Relaxed structures: ScIn3Al2N6

One point defect at a time was put into ScIn3Al2N6: In-on-Al antisite (site 2 of 2); Al-on-In antisite (site 3 of 3); N interstitial. The perfect cell has 36 atoms. Its lattice was held, and the atoms relaxed.

A neutral In-on-Al antisite (site 2 of 2) in ScIn3Al2N6 (Cm), 36-atom cell, relaxed in PBEsol (VASP):
36
Lattice="-6.2035 -5.0503 0.0476 6.2035 -5.0503 -0.0476 -2.0609 0 7.7575" pbc="T T T"
Sc 3.341 -6.752 0.411
Sc -2.823 -5.05 0.425
Sc 3.341 -3.349 0.411
In 0.467 -5.05 0.845
In 0.489 -8.398 0.88
In 0.489 -1.703 0.88
N 0.419 -6.726 2.205
N -5.756 -5.05 2.24
N 0.419 -3.375 2.205
N -2.715 -5.05 2.495
N 3.48 -3.373 2.467
N -2.724 -1.677 2.515
In 4.667 -5.05 2.978
In -1.564 -6.738 3.059
In -1.564 -3.363 3.059
Al 1.866 -6.735 3.439
Al 1.866 -3.366 3.439
Al -4.314 -5.05 3.505
N 1.729 -5.05 4.395
N -4.307 -6.743 4.547
N -4.307 -3.358 4.547
N -7.337 -5.05 5.128
N -1.307 -6.754 5.152
N -1.307 -3.347 5.152
In -0.017 -8.386 5.539
In -0.122 -5.05 5.531
In -0.017 -1.714 5.539
Al -2.989 -6.699 5.999
In 3.184 -5.05 5.994
Al -2.989 -3.402 5.999
N -3.112 -5.05 7.005
N -3.133 -8.231 7.15
N -3.133 -1.87 7.15
N 0.3 -5.05 7.605
N -5.916 -6.72 7.675
N -5.916 -3.381 7.675

A neutral Al-on-In antisite (site 3 of 3) in ScIn3Al2N6 (Cm), 36-atom cell, relaxed in PBEsol (VASP):
36
Lattice="-6.2035 -5.0503 0.0476 6.2035 -5.0503 -0.0476 -2.0609 0 7.7575" pbc="T T T"
N 2.172 -5.05 -0.017
Sc 3.318 -6.711 0.396
Sc -2.792 -5.05 0.442
Sc 3.318 -3.389 0.396
In 0.464 -8.389 0.843
In 0.464 -1.712 0.843
Al 0.494 -5.05 0.864
N 0.457 -6.581 2.079
N 0.457 -3.52 2.079
N -5.772 -5.05 2.242
N -2.699 -8.404 2.503
N -2.721 -5.05 2.501
N -2.699 -1.696 2.503
In -1.516 -6.712 3.034
In 4.653 -5.05 3.017
In -1.516 -3.389 3.034
Al 1.876 -6.711 3.433
Al 1.876 -3.39 3.433
Al -4.316 -5.05 3.504
N 1.845 -5.05 4.523
N -4.334 -6.735 4.558
N -4.334 -3.365 4.558
N -1.297 -6.736 5.143
N -1.297 -3.365 5.143
N -7.509 -5.05 5.213
In -0.066 -8.42 5.544
In -0.066 -1.681 5.544
In -0.095 -5.05 5.613
Al 3.198 -5.05 5.945
Al -2.981 -6.732 6.024
Al -2.981 -3.368 6.024
N -3.15 -8.428 7.026
N -3.15 -1.672 7.026
N -2.966 -5.05 7.165
N -5.895 -6.723 7.678
N -5.895 -3.378 7.678

A neutral N interstitial in ScIn3Al2N6 (Cm), 36-atom cell, spin-polarized, relaxed in PBEsol (VASP):
37
Lattice="-6.2035 -5.0503 0.0476 6.2035 -5.0503 -0.0476 -2.0609 0 7.7575" pbc="T T T"
N -1.012 -1.683 0.204
Sc 3.168 -6.734 0.435
Sc -2.814 -5.021 0.445
Sc 3.39 -3.396 0.398
In 0.4 -8.464 0.866
In 0.4 -5.004 0.866
In 0.819 -1.683 1.162
N 0.364 -6.734 2.175
N 0.41 -3.412 2.316
N -5.794 -5.005 2.364
N 3.372 -6.734 2.524
N -2.752 -5.045 2.527
N 3.452 -3.373 2.479
In 4.598 -5.095 2.997
In -1.606 -3.322 3.045
In -1.598 -6.734 3.079
Al 1.785 -6.734 3.474
Al 1.861 -3.388 3.51
Al -4.342 -5.029 3.557
N 1.775 -5.037 4.492
N -4.429 -3.38 4.539
N -4.372 -6.734 4.581
N -1.335 -6.734 5.177
N -7.558 -5.063 5.21
N -1.355 -3.354 5.162
In -0.126 -8.43 5.564
In -0.126 -5.038 5.564
In -0.12 -1.683 5.559
Al 3.127 -4.984 5.829
Al -3.076 -3.433 5.876
Al -3.036 -6.734 6.005
N -3.504 -1.683 6.673
N -3.15 -8.44 6.988
N -3.15 -5.028 6.988
N 0.203 -4.979 7.644
N -5.806 -6.734 7.659
N -6 -3.438 7.691
